Pd12CuSn3 (P4/mmm)

This crystal was built from Pd12NiSn3 (P4/mmm) by replacing Ni by Cu.

Method
The geometry is from PBEsol (VASP, 500 eV cutoff) under symmetry constraints. Single-point runs followed with r2SCAN (VASP). Values from the machine-learned potential MACE-MPA-0 follow a separate relaxation.

Computing times, on virtual CPUs of a shared AMD EPYC server
Method | k-points | One run
PBEsol (VASP) | 7×7×2 | 3.2 min on 8 CPUs
r2SCAN (VASP) | 7×7×2 | 5.9 min on 8 CPUs
MACE-MPA-0 | n/a | under 1 s on 1 CPU
One run is the wall time to compute the 16-atom cell from scratch, at fixed geometry with those k-points, plus any analysis of its bands, orbitals and charges, which differs between methods.

The density of states is a broadened average over interpolated bands, and can be 20% or more from the value at the Fermi level itself. A review of the runs doubts the density of states, as the average over energy may be far from the value at the Fermi level itself, and can even change the other way.

Structure
data_Pd12CuSn3
_symmetry_space_group_name_H-M 'P4/mmm'
_symmetry_Int_Tables_number 123
_cell_length_a 3.953
_cell_length_b 3.953
_cell_length_c 15.602
_cell_angle_alpha 90
_cell_angle_beta 90
_cell_angle_gamma 90
loop_
_atom_site_label
_atom_site_fract_x
_atom_site_fract_y
_atom_site_fract_z
Cu1 0 0 0
Pd1 0.5 0.5 0
Pd2 0.5 0.5 0.5
Pd3 0.5 0.5 0.2453
Pd4 0 0.5 0.1171
Pd5 0 0.5 0.3718
Sn1 0 0 0.5
Sn2 0 0 0.2418

Properties
Method | Formation energy (eV/atom) | Volume per atom (Å³) | Bulk modulus (GPa) | Density of states within 0.4 eV of E_F (states/eV per atom)
PBEsol | −0.399 | 15.24 | n/a | 0.72
MACE-MPA-0 | −0.390 | 16.22 | 141 | n/a
r2SCAN | n/a | n/a | n/a | 0.66

It has no band gap in PBEsol, and the states at the Fermi level are mainly Pd d.

Stability
At 0 K, MACE-MPA-0 finds no imaginary vibration in a supercell of 64 atoms.